Relaxed structures: Ta3NbC4

In Ta3NbC4, a fraction x of the Ta atoms was replaced by Mo. Every composition used one cell of 16 atoms with 6 of these sites, and the atoms and the lattice relaxed.

Ta5Nb2MoC8 (Pm), relaxed in PBEsol:
{"group": "Pm", "cell": {"a": 6.013, "b": 5.704, "c": 6.014, "beta": 119.99}, "sites": [["C", "2c", 0.1662, 0.2563, 0.8323], ["C", "2c", 0.1702, 0.2461, 0.3359], ["C", "2c", 0.6648, 0.2447, 0.829], ["C", "2c", 0.6657, 0.2438, 0.3363], ["Mo", "1a", 0.4993, 0, 0.5005], ["Nb", "1a", 0.0018, 0, 0], ["Nb", "1b", 0.5, 0.5, 0.0004], ["Ta", "1a", 0.0027, 0, 0.5026], ["Ta", "1a", 0.4966, 0, 0.9975], ["Ta", "1b", 0.5004, 0.5, 0.4998], ["Ta", "1b", 0.9991, 0.5, 0.5002], ["Ta", "1b", 0.9996, 0.5, 0.9988]]}

TaNbMo2C4 (Cm), relaxed in r2SCAN:
{"group": "Cm", "cell": {"a": 5.96, "b": 5.708, "c": 5.927, "beta": 119.82}, "sites": [["C", "4b", 0.1655, 0.2585, 0.8319], ["C", "4b", 0.1667, 0.2591, 0.3343], ["Mo", "2a", 0.0031, 0.5, 0.5021], ["Mo", "2a", 0.0035, 0.5, 0.0012], ["Nb", "2a", 0.4969, 0.5, 0.9988], ["Ta", "2a", 0.4986, 0.5, 0.4989]]}

TaNbMo2C4 (Cm), relaxed in PBEsol:
{"group": "Cm", "cell": {"a": 5.913, "b": 5.688, "c": 5.884, "beta": 119.84}, "sites": [["C", "4b", 0.1657, 0.2584, 0.8323], ["C", "4b", 0.1665, 0.2586, 0.3339], ["Mo", "2a", 0.0025, 0.5, 0.5017], ["Mo", "2a", 0.0027, 0.5, 0.0009], ["Nb", "2a", 0.4979, 0.5, 0.9992], ["Ta", "2a", 0.4991, 0.5, 0.4992]]}

TaNb2Mo5C8 (Pm), relaxed in PBEsol:
{"group": "Pm", "cell": {"a": 5.858, "b": 5.67, "c": 5.878, "beta": 119.86}, "sites": [["C", "2c", 0.1676, 0.2545, 0.8342], ["C", "2c", 0.1715, 0.2467, 0.3356], ["C", "2c", 0.6638, 0.2464, 0.3348], ["C", "2c", 0.6643, 0.2635, 0.8297], ["Mo", "1a", 0, 0, 0.4991], ["Mo", "1a", 0.498, 0, 0.4968], ["Mo", "1b", 0.4992, 0.5, 0.9984], ["Mo", "1b", 0.5014, 0.5, 0.5027], ["Mo", "1b", 0.999, 0.5, 0.9981], ["Nb", "1a", 0.0013, 0, 0.0011], ["Nb", "1b", 0.0004, 0.5, 0.5014], ["Ta", "1a", 0.4996, 0, 0.0004]]}
